Crystal record: Li2LaLuTe4 (P2/m)

This crystal was derived from Li2LaYTe4 (P2/m) by replacing Y by Lu.

How was it computed?
We optimised the atoms and lattice with plane-wave r2SCAN in our DFT code, keeping the symmetry. We then ran the hybrid HSE06 (VASP) on the result. For comparison we relaxed it with PBEsol (our DFT code).

Computing times, on virtual CPUs of a shared AMD EPYC server
Method | k-points | One run
r2SCAN (our DFT code) | 4×6×4 | 72 s on 1 CPU
PBEsol (our DFT code) | 4×6×4 | 43 s on 1 CPU
r2SCAN+D3(BJ) (our DFT code) | 4×6×4 | 50 s on 1 CPU
mTASK (VASP) | 4×6×4 | not given
HSE06 (VASP) | 2×4×2 | not given
HISS (our DFT code) | 2×4×2 | 92 s on 1 CPU
One run is the wall time to compute the 8-atom cell from scratch, at fixed geometry with those k-points, plus any analysis of its bands, orbitals and charges, which differs between methods.

Spin-orbit coupling is left out of the properties listed below, though the crystal holds Te.

Where are the atoms?
Monoclinic, P2/m (No. 10), with a = 7.527 Å, b = 4.418 Å, c = 7.671 Å, β = 109.7°
Li 1a (0, 0, 0), 1f (0, 1/2, 1/2)
Lu 1g (1/2, 0, 1/2)
Te 2m (0.241, 0, 0.732), 2n (0.249, 1/2, 0.264)
La 1e (1/2, 1/2, 0)

Li has 6 Te at 3.01 to 3.17 Å; La has 6 Te at 3.19 to 3.20 Å; Lu has 6 Te at 3.05 to 3.07 Å.

What does the calculation predict?
Band gap (eV): r2SCAN gives 1.45, HSE06 gives 1.69, PBEsol gives 0.86
Formation energy (eV/atom): r2SCAN gives −1.521, PBEsol gives −1.278
Volume per atom (Å³): r2SCAN gives 30.02, PBEsol gives 28.45
Mean static permittivity: r2SCAN gives 24.4
Bulk modulus (GPa): PBEsol gives 35
Harmonic-mean hole mass (m_e): r2SCAN gives 0.58, PBEsol gives 0.52

In r2SCAN the gap is nearly direct; the valence edge is mainly Te p; the conduction edge is mainly La d and Lu d. mTASK in the program VASP disagrees on the band gap, giving 2.28 eV. PBEsol in the program GPAW has no result, as it didn't converge within the allowed steps. WC in the program GPAW has no result, as it didn't converge within the allowed steps.

What is known of its stability?
At 0 K, r2SCAN finds no imaginary vibration at the zone centre.